Relaxed structures: Mg2NCl

One point defect at a time was put into Mg2NCl: Mg vacancy; Mg interstitial. The perfect cell has 28 atoms. Its lattice was held, and the atoms relaxed.

Mg2NCl (R-3m), relaxed in PBEsol (VASP):
{"group": "R-3m", "cell": {"a": 3.286, "c": 17.777}, "sites": [["Cl", "3b", 0, 0, 0.5], ["Mg", "6c", 0, 0, 0.2769], ["N", "3a", 0, 0, 0]]}

A neutral Mg vacancy in Mg2NCl (R-3m), 28-atom cell, spin-polarized, relaxed in PBEsol (VASP):
{"group": "R3", "cell": {"a": 8.693, "c": 17.777}, "sites": [["Cl", "3a", 0, 0, 0.2134], ["Cl", "9b", 0.0484, 0.2427, 0.8793], ["Cl", "9b", 0.1437, 0.7126, 0.2156], ["Mg", "3a", 0, 0, 0.4363], ["Mg", "9b", 0.043, 0.2279, 0.1008], ["Mg", "9b", 0.0529, 0.2409, 0.6556], ["Mg", "9b", 0.1391, 0.7141, 0.9885], ["Mg", "9b", 0.1555, 0.7252, 0.4429], ["N", "3a", 0, 0, 0.7146], ["N", "9b", 0.0456, 0.2385, 0.3797], ["N", "9b", 0.1272, 0.7148, 0.7191]]}

A neutral Mg interstitial in Mg2NCl (R-3m), 28-atom cell, relaxed in PBEsol (VASP):
29
Lattice="3.7833 -3.2855 5.9324 0.9379 4.9283 5.9273 -4.7528 -1.6428 5.9172" pbc="T T T"
N -0.745 -0.092 3.197
Mg 0.101 1.661 4.194
Cl 0.991 0.23 5.916
Cl -1.766 -1.723 6.035
Cl -1.847 1.56 6.04
Cl 1.04 3.377 6.068
Mg 0.526 -1.844 7.009
Mg 2.759 -1.778 7.883
Mg 1.974 1.557 7.948
Mg -0.885 3.332 7.922
Mg -1.119 0.095 7.989
Mg -3.646 -1.775 8.087
N -0.226 -1.669 8.894
N 0.006 1.589 8.863
N -2.866 -0.005 9.007
N 2.995 -0.045 8.976
N 2.847 3.165 9.069
Mg 0.977 -0.181 9.664
Mg 1.041 -3.197 9.778
Mg 0.964 3.114 9.919
Mg -1.822 1.654 10.003
Mg -1.92 -1.68 10.069
Mg 3.823 1.56 10.11
Cl 1.741 1.2 11.478
Cl -0.678 -3.295 11.699
Cl -0.978 -0.034 12.012
Mg 0.117 -1.599 13.933
Mg -0.152 1.417 14.04
N 1.025 -0.02 14.929
